Relaxed structures: SnWS2Se2

In SnWS2Se2, every Sn atom was replaced by Pd or Pb. Each began in the structure of SnWS2Se2, and the atoms and the lattice relaxed within its symmetry.

PbWS2Se2 (P2/m), held on the lattice of SnWS2Se2, relaxed in rev-vdW-DF2 (VASP):
{"group": "P2/m", "cell": {"a": 5.719, "b": 3.484, "c": 6.786, "beta": 93.32}, "sites": [["Pb", "1a", 0, 0, 0], ["S", "2m", 0.2408, 0, 0.3633], ["Se", "2n", 0.2977, 0.5, 0.7852], ["W", "1f", 0, 0.5, 0.5]]}
